Relaxed structures: ZrMoSi

Biaxial strain was applied to ZrMoSi in the (100) plane. Positive strain is tensile. The atoms and the rest of the lattice relaxed, so that the only stress is the imposed one.

ZrMoSi (Pnma), relaxed in GAM (VASP):
{"group": "Pnma", "cell": {"a": 6.937, "b": 3.437, "c": 8.18}, "sites": [["Mo", "4c", 0.1328, 0.25, 0.4364], ["Si", "4c", 0.2396, 0.75, 0.638], ["Zr", "4c", 0.0393, 0.25, 0.8325]]}

ZrMoSi (Pnma), -2% biaxial strain in the (100) plane, relaxed in r2SCAN (VASP):
{"group": "Pnma", "cell": {"a": 7.105, "b": 3.455, "c": 8.055}, "sites": [["Mo", "4c", 0.1294, 0.25, 0.4379], ["Si", "4c", 0.2445, 0.75, 0.6366], ["Zr", "4c", 0.0436, 0.25, 0.8329]]}

ZrMoSi (Pnma), -2% biaxial strain in the (100) plane, relaxed in PBEsol (VASP):
{"group": "Pnma", "cell": {"a": 7.066, "b": 3.425, "c": 8.008}, "sites": [["Mo", "4c", 0.1287, 0.25, 0.4375], ["Si", "4c", 0.2449, 0.75, 0.6371], ["Zr", "4c", 0.0437, 0.25, 0.8334]]}

ZrMoSi (Pnma), -2% biaxial strain in the (100) plane, relaxed in GAM (VASP):
{"group": "Pnma", "cell": {"a": 7.039, "b": 3.369, "c": 8.016}, "sites": [["Mo", "4c", 0.1307, 0.25, 0.4354], ["Si", "4c", 0.2412, 0.75, 0.6377], ["Zr", "4c", 0.0405, 0.25, 0.8338]]}

ZrMoSi (Pnma), -1% biaxial strain in the (100) plane, relaxed in r2SCAN (VASP):
{"group": "Pnma", "cell": {"a": 7.045, "b": 3.49, "c": 8.137}, "sites": [["Mo", "4c", 0.1302, 0.25, 0.4383], ["Si", "4c", 0.2437, 0.75, 0.6367], ["Zr", "4c", 0.0432, 0.25, 0.8324]]}

ZrMoSi (Pnma), -1% biaxial strain in the (100) plane, relaxed in PBEsol (VASP):
{"group": "Pnma", "cell": {"a": 7.004, "b": 3.459, "c": 8.089}, "sites": [["Mo", "4c", 0.1295, 0.25, 0.438], ["Si", "4c", 0.2442, 0.75, 0.6372], ["Zr", "4c", 0.0433, 0.25, 0.8328]]}

ZrMoSi (Pnma), -1% biaxial strain in the (100) plane, relaxed in GAM (VASP):
{"group": "Pnma", "cell": {"a": 6.986, "b": 3.403, "c": 8.098}, "sites": [["Mo", "4c", 0.1318, 0.25, 0.4359], ["Si", "4c", 0.2403, 0.75, 0.6379], ["Zr", "4c", 0.0398, 0.25, 0.8332]]}

ZrMoSi (Pnma), +1% biaxial strain in the (100) plane, relaxed in r2SCAN (VASP):
{"group": "Pnma", "cell": {"a": 6.93, "b": 3.561, "c": 8.301}, "sites": [["Mo", "4c", 0.1317, 0.25, 0.4397], ["Si", "4c", 0.2426, 0.75, 0.6372], ["Zr", "4c", 0.0428, 0.25, 0.8317]]}

ZrMoSi (Pnma), +1% biaxial strain in the (100) plane, relaxed in PBEsol (VASP):
{"group": "Pnma", "cell": {"a": 6.888, "b": 3.529, "c": 8.253}, "sites": [["Mo", "4c", 0.1311, 0.25, 0.4395], ["Si", "4c", 0.2432, 0.75, 0.6379], ["Zr", "4c", 0.0431, 0.25, 0.832]]}

ZrMoSi (Pnma), +1% biaxial strain in the (100) plane, relaxed in GAM (VASP):
{"group": "Pnma", "cell": {"a": 6.889, "b": 3.472, "c": 8.262}, "sites": [["Mo", "4c", 0.1338, 0.25, 0.4371], ["Si", "4c", 0.2389, 0.75, 0.6383], ["Zr", "4c", 0.0389, 0.25, 0.8318]]}

ZrMoSi (Pnma), +2% biaxial strain in the (100) plane, relaxed in r2SCAN (VASP):
{"group": "Pnma", "cell": {"a": 6.875, "b": 3.596, "c": 8.383}, "sites": [["Mo", "4c", 0.1325, 0.25, 0.4406], ["Si", "4c", 0.2423, 0.75, 0.6377], ["Zr", "4c", 0.0431, 0.25, 0.8315]]}

ZrMoSi (Pnma), +2% biaxial strain in the (100) plane, relaxed in PBEsol (VASP):
{"group": "Pnma", "cell": {"a": 6.832, "b": 3.564, "c": 8.335}, "sites": [["Mo", "4c", 0.1319, 0.25, 0.4404], ["Si", "4c", 0.243, 0.75, 0.6384], ["Zr", "4c", 0.0433, 0.25, 0.8317]]}

ZrMoSi (Pnma), +2% biaxial strain in the (100) plane, relaxed in GAM (VASP):
{"group": "Pnma", "cell": {"a": 6.844, "b": 3.506, "c": 8.344}, "sites": [["Mo", "4c", 0.1347, 0.25, 0.4378], ["Si", "4c", 0.2385, 0.75, 0.6385], ["Zr", "4c", 0.0386, 0.25, 0.8311]]}

ZrMoSi (Pnma), +2% biaxial strain in the (100) plane, other dimensions held, relaxed in r2SCAN (VASP):
{"group": "Pnma", "cell": {"a": 6.988, "b": 3.596, "c": 8.383}, "sites": [["Mo", "4c", 0.1313, 0.25, 0.4401], ["Si", "4c", 0.2423, 0.75, 0.6371], ["Zr", "4c", 0.043, 0.25, 0.8315]]}

ZrMoSi (Pnma), +2% biaxial strain in the (100) plane, other dimensions held, relaxed in PBEsol (VASP):
{"group": "Pnma", "cell": {"a": 6.945, "b": 3.564, "c": 8.335}, "sites": [["Mo", "4c", 0.1307, 0.25, 0.44], ["Si", "4c", 0.2428, 0.75, 0.6378], ["Zr", "4c", 0.0432, 0.25, 0.8317]]}

ZrMoSi (Pnma), +2% biaxial strain in the (100) plane, other dimensions held, relaxed in GAM (VASP):
{"group": "Pnma", "cell": {"a": 6.936, "b": 3.506, "c": 8.344}, "sites": [["Mo", "4c", 0.1339, 0.25, 0.4374], ["Si", "4c", 0.2383, 0.75, 0.6382], ["Zr", "4c", 0.0386, 0.25, 0.8314]]}
